Ti4Cr3N7 (I4mm)

The starting structure is that of TiN (Fm-3m), with 3/7 of the Ti replaced by Cr in one ordered arrangement.

Our DFT code relaxed the cell in PBEsol, with our DFT code's soft PAW datasets, plane waves to 420 eV, Gaussian smearing of 0.1 eV. That geometry also served for r2SCAN (VASP) and BEEF-vdW (VASP). A copy was also relaxed with the machine-learned potential SevenNet-l3i5.

Computing times, on virtual CPUs of a shared AMD EPYC server
Method | k-points | One run
PBEsol (our DFT code) | 10×10×10 | 2.4 min on 6 CPUs
BEEF-vdW (VASP) | 10×10×10 | not given
r2SCAN (VASP) | 10×10×10 | not given
HSEsol (our DFT code) | 6×6×6 | 5.5 min on 8 CPUs
HSE06 (our DFT code) | 6×6×6 | 5.2 min on 8 CPUs
SevenNet-l3i5 | n/a | under 1 s on 1 CPU
PBEsol+DMFT (w2dynamics) | 12×12×12 | not given
One run is the wall time to compute the 14-atom cell from scratch, at fixed geometry with those k-points, plus any analysis of its bands, orbitals and charges, which differs between methods. DMFT's k-points and times are for primitive cells, which can have fewer atoms, and one run covers its bands and all the iterations of its loop.

BEEF-vdW is a GGA with nonlocal correlation for dispersion forces, fitted with surface chemistry in mind. The density of states is a broadened average over interpolated bands, and can be 20% or more from the value at the Fermi level itself. Bulk Ti4Cr3N7 was computed with parallel spins. At its relaxed geometry under PBEsol, the lower of two antiparallel starts ends about 80 meV per magnetic atom lower, so the moment, gap and stability given are not the ground state's.

The crystal is tetragonal (I4mm). Its primitive cell in extended XYZ format, in Å:
14
Lattice="0 -2.9441 0 -2.9441 0 0 1.4721 -1.4721 -14.4676" pbc="T T T"
N 0 -2.944 -2.006
N -1.472 -1.472 -4.138
N 0 -2.944 -6.155
N -1.472 -1.472 -8.242
N 0 -2.944 -10.341
N -1.472 -1.472 -12.426
N -1.472 -1.472 -0.089
Ti 0 -2.944 -4.105
Ti 0 -2.944 -8.175
Ti -1.472 -1.472 -10.348
Ti 0 -2.944 -12.507
Cr -1.472 -1.472 -14.453
Cr -1.472 -1.472 -2.083
Cr -1.472 -1.472 -6.205

Formation energy (eV/atom): PBEsol gives −1.317, SevenNet-l3i5 gives −1.208
Bulk modulus (GPa): SevenNet-l3i5 gives 261
Density of states within 0.4 eV of E_F (states/eV per atom): PBEsol gives 0.53, r2SCAN gives 0.33, BEEF-vdW gives 0.46

At 0 K, SevenNet-l3i5 finds no imaginary vibration in a supercell of 56 atoms.